Relaxed structures: CuAl2O4

In CuAl2O4, one Al atom in 16 was replaced by B or W. All runs used one cell of 56 atoms, in which the atoms and the lattice relaxed.

CuAl2O4 (Fd-3m), spin-polarized, relaxed in r2SCAN+D3(BJ)-ATM:
{"group": "Fd-3m", "origin": 2, "cell": {"a": 8.055}, "sites": [["Al", "16d", 0, 0, 0.5], ["Cu", "8a", 0.125, 0.125, 0.125], ["O", "32e", 0.0144, 0.0144, 0.7356]]}

B substituting for Al in CuAl2O4 (Fd-3m), 1 in 16, spin-polarized, relaxed in r2SCAN (doubtful: the result may have an error that comes from the set-up or the analysis):
{"group": "C2", "cell": {"a": 11.436, "b": 11.386, "c": 8.033, "beta": 90.68}, "sites": [["Al", "2a", 0, 0.1228, 0], ["Al", "2a", 0, 0.6292, 0], ["Al", "2b", 0, 0.3672, 0.5], ["Al", "4c", 0.1197, 0.5009, 0.7506], ["Al", "4c", 0.1208, 0.7498, 0.7392], ["Al", "4c", 0.1258, 0.0016, 0.7424], ["Al", "4c", 0.1271, 0.2525, 0.7573], ["Al", "4c", 0.2486, 0.6271, 0.9892], ["Al", "4c", 0.2488, 0.3769, 0.504], ["B", "2b", 0, 0.8292, 0.5], ["Cu", "4c", 0.1189, 0.1197, 0.3734], ["Cu", "4c", 0.1205, 0.8745, 0.1276], ["Cu", "4c", 0.125, 0.3755, 0.1261], ["Cu", "4c", 0.1432, 0.6004, 0.3676], ["O", "4c", 0.0064, 0.6265, 0.7604], ["O", "4c", 0.0078, 0.884, 0.6808], ["O", "4c", 0.0138, 0.3714, 0.7455], ["O", "4c", 0.0168, 0.1271, 0.7665], ["O", "4c", 0.113, 0.4808, 0.519], ["O", "4c", 0.114, 0.7661, 0.5043], ["O", "4c", 0.1193, 0.7446, 0.9749], ["O", "4c", 0.1224, 0.0082, 0.9838], ["O", "4c", 0.1238, 0.5197, 0.9867], ["O", "4c", 0.1242, 0.2333, 0.9992], ["O", "4c", 0.1261, 0.2618, 0.5176], ["O", "4c", 0.1699, 0.0143, 0.5269], ["O", "4c", 0.2299, 0.8718, 0.7344], ["O", "4c", 0.2305, 0.6251, 0.7591], ["O", "4c", 0.2342, 0.3782, 0.7369], ["O", "4c", 0.2382, 0.1344, 0.7838]]}

B substituting for Al in CuAl2O4 (Fd-3m), 1 in 16, spin-polarized, relaxed in PBEsol (doubtful: the result may have an error that comes from the set-up or the analysis):
{"group": "C2", "cell": {"a": 11.454, "b": 11.434, "c": 7.998, "beta": 90.82}, "sites": [["Al", "2a", 0, 0.1239, 0], ["Al", "2a", 0, 0.6275, 0], ["Al", "2b", 0, 0.3716, 0.5], ["Al", "4c", 0.1231, 0.4999, 0.7513], ["Al", "4c", 0.1232, 0.7501, 0.7456], ["Al", "4c", 0.1243, 0.0023, 0.7398], ["Al", "4c", 0.1266, 0.2517, 0.7546], ["Al", "4c", 0.2498, 0.8784, 0.4961], ["Al", "4c", 0.25, 0.6255, 0.9966], ["B", "2b", 0, 0.8273, 0.5], ["Cu", "4c", 0.1163, 0.8763, 0.1343], ["Cu", "4c", 0.1239, 0.1245, 0.3723], ["Cu", "4c", 0.1261, 0.376, 0.1285], ["Cu", "4c", 0.1309, 0.6143, 0.3687], ["O", "4c", 0.0086, 0.8776, 0.6853], ["O", "4c", 0.012, 0.6262, 0.7622], ["O", "4c", 0.0145, 0.1276, 0.7632], ["O", "4c", 0.0153, 0.3736, 0.7402], ["O", "4c", 0.1133, 0.7634, 0.5053], ["O", "4c", 0.1188, 0.4837, 0.5158], ["O", "4c", 0.1219, 0.7412, 0.9818], ["O", "4c", 0.1223, 0.0106, 0.9816], ["O", "4c", 0.1245, 0.5168, 0.9879], ["O", "4c", 0.1251, 0.2349, 0.9933], ["O", "4c", 0.1272, 0.2643, 0.515], ["O", "4c", 0.1514, 0.0033, 0.516], ["O", "4c", 0.2311, 0.8724, 0.7337], ["O", "4c", 0.2327, 0.6251, 0.7617], ["O", "4c", 0.2359, 0.1292, 0.7721], ["O", "4c", 0.2368, 0.3762, 0.739]]}

B substituting for Al in CuAl2O4 (Fd-3m), 1 in 16, spin-polarized, relaxed in r2SCAN+D3(BJ)-ATM (doubtful: the result may have an error that comes from the set-up or the analysis):
{"group": "C2", "cell": {"a": 11.409, "b": 11.359, "c": 8.016, "beta": 90.67}, "sites": [["Al", "2a", 0, 0.1228, 0], ["Al", "2a", 0, 0.6292, 0], ["Al", "2b", 0, 0.3669, 0.5], ["Al", "4c", 0.1197, 0.5009, 0.7506], ["Al", "4c", 0.121, 0.7497, 0.7392], ["Al", "4c", 0.1261, 0.0018, 0.7428], ["Al", "4c", 0.1272, 0.2526, 0.7576], ["Al", "4c", 0.2488, 0.3767, 0.5041], ["Al", "4c", 0.2488, 0.6271, 0.9889], ["B", "2b", 0, 0.8295, 0.5], ["Cu", "4c", 0.1183, 0.1193, 0.3735], ["Cu", "4c", 0.1192, 0.8742, 0.1284], ["Cu", "4c", 0.125, 0.3757, 0.1261], ["Cu", "4c", 0.1435, 0.6004, 0.368], ["O", "4c", 0.0063, 0.6268, 0.7602], ["O", "4c", 0.0076, 0.8847, 0.6806], ["O", "4c", 0.0137, 0.3714, 0.7456], ["O", "4c", 0.0168, 0.1273, 0.7665], ["O", "4c", 0.1129, 0.4807, 0.5191], ["O", "4c", 0.114, 0.7662, 0.5042], ["O", "4c", 0.1196, 0.7447, 0.975], ["O", "4c", 0.1223, 0.0082, 0.984], ["O", "4c", 0.1238, 0.5196, 0.9866], ["O", "4c", 0.1241, 0.2335, 0.9993], ["O", "4c", 0.1261, 0.2615, 0.5175], ["O", "4c", 0.1705, 0.0145, 0.5272], ["O", "4c", 0.23, 0.8718, 0.7345], ["O", "4c", 0.2306, 0.625, 0.7587], ["O", "4c", 0.2343, 0.3779, 0.7371], ["O", "4c", 0.2382, 0.1342, 0.784]]}

B substituting for Al in CuAl2O4 (Fd-3m), 1 in 16, spin-polarized, relaxed in HSE06:
{"group": "C2", "cell": {"a": 11.449, "b": 11.415, "c": 8.006, "beta": 90.67}, "sites": [["Al", "2a", 0, 0.1222, 0], ["Al", "2a", 0, 0.6289, 0], ["Al", "2b", 0, 0.3688, 0.5], ["Al", "4c", 0.1201, 0.5008, 0.7513], ["Al", "4c", 0.1212, 0.7498, 0.7408], ["Al", "4c", 0.1254, 0.0013, 0.7409], ["Al", "4c", 0.1267, 0.2524, 0.7561], ["Al", "4c", 0.2486, 0.6268, 0.9913], ["Al", "4c", 0.2488, 0.3783, 0.5035], ["B", "2b", 0, 0.8283, 0.5], ["Cu", "4c", 0.1208, 0.8748, 0.1271], ["Cu", "4c", 0.1211, 0.1215, 0.3738], ["Cu", "4c", 0.125, 0.374, 0.1242], ["Cu", "4c", 0.1399, 0.604, 0.3679], ["O", "4c", 0.0075, 0.626, 0.7611], ["O", "4c", 0.0078, 0.8814, 0.6823], ["O", "4c", 0.0143, 0.372, 0.7463], ["O", "4c", 0.0168, 0.1267, 0.7659], ["O", "4c", 0.1134, 0.4822, 0.518], ["O", "4c", 0.1138, 0.7656, 0.505], ["O", "4c", 0.1189, 0.7443, 0.9767], ["O", "4c", 0.1225, 0.0078, 0.9835], ["O", "4c", 0.1241, 0.5196, 0.9887], ["O", "4c", 0.1244, 0.2325, 0.999], ["O", "4c", 0.126, 0.2636, 0.5169], ["O", "4c", 0.166, 0.0113, 0.5249], ["O", "4c", 0.2302, 0.8718, 0.7361], ["O", "4c", 0.2303, 0.625, 0.7607], ["O", "4c", 0.2341, 0.3785, 0.7374], ["O", "4c", 0.2383, 0.1343, 0.781]]}

W substituting for Al in CuAl2O4 (Fd-3m), 1 in 16, spin-polarized, relaxed in r2SCAN:
{"group": "R-3m", "cell": {"a": 11.427, "c": 14.297}, "sites": [["Al", "9d", 0, 0.5, 0.5], ["Al", "18f", 0, 0.2498, 0], ["Al", "18h", 0.0853, 0.1706, 0.6717], ["Cu", "6c", 0, 0, 0.1247], ["Cu", "18h", 0.0149, 0.5075, 0.8674], ["O", "6c", 0, 0, 0.2709], ["O", "18h", 0.0034, 0.5017, 0.2682], ["O", "18h", 0.0752, 0.1503, 0.4137], ["O", "18h", 0.0937, 0.1875, 0.9214], ["O", "36i", 0.0186, 0.259, 0.7453], ["W", "3b", 0, 0, 0.5]]}

W substituting for Al in CuAl2O4 (Fd-3m), 1 in 16, spin-polarized, relaxed in PBEsol:
{"group": "R-3m", "cell": {"a": 11.459, "c": 14.203}, "sites": [["Al", "9d", 0, 0.5, 0.5], ["Al", "18f", 0, 0.2493, 0], ["Al", "18h", 0.0855, 0.171, 0.6719], ["Cu", "6c", 0, 0, 0.1245], ["Cu", "18h", 0.0104, 0.5052, 0.8697], ["O", "6c", 0, 0, 0.27], ["O", "18h", 0.0028, 0.5014, 0.2667], ["O", "18h", 0.0755, 0.151, 0.4135], ["O", "18h", 0.093, 0.186, 0.9213], ["O", "36i", 0.0191, 0.26, 0.7455], ["W", "3b", 0, 0, 0.5]]}

W substituting for Al in CuAl2O4 (Fd-3m), 1 in 16, spin-polarized, relaxed in r2SCAN+D3(BJ)-ATM:
{"group": "R-3m", "cell": {"a": 11.4, "c": 14.27}, "sites": [["Al", "9d", 0, 0.5, 0.5], ["Al", "18f", 0, 0.2497, 0], ["Al", "18h", 0.0853, 0.1706, 0.6717], ["Cu", "6c", 0, 0, 0.125], ["Cu", "18h", 0.0146, 0.5073, 0.8674], ["O", "6c", 0, 0, 0.2707], ["O", "18h", 0.0034, 0.5017, 0.2682], ["O", "18h", 0.0753, 0.1506, 0.4135], ["O", "18h", 0.0936, 0.1873, 0.9214], ["O", "36i", 0.0186, 0.259, 0.7454], ["W", "3b", 0, 0, 0.5]]}
